Relaxed structures: PtNi2

In PtNi2, every Ni atom was replaced by Mn, Cu or Pd. Each began in the structure of PtNi2, and the atoms and the lattice relaxed within its symmetry.

PtPd2 (Immm), relaxed in PBE (Quantum ESPRESSO):
{"group": "Immm", "cell": {"a": 2.786, "b": 3.95, "c": 8.379}, "sites": [["Pd", "4i", 0, 0, 0.3339], ["Pt", "2a", 0, 0, 0]]}

PtMn2 (Immm), held on the lattice of PtNi2, spin-polarized, relaxed in PBE (Quantum ESPRESSO):
{"group": "Immm", "cell": {"a": 2.667, "b": 3.617, "c": 7.845}, "sites": [["Mn", "4i", 0, 0, 0.3237], ["Pt", "2a", 0, 0, 0]]}
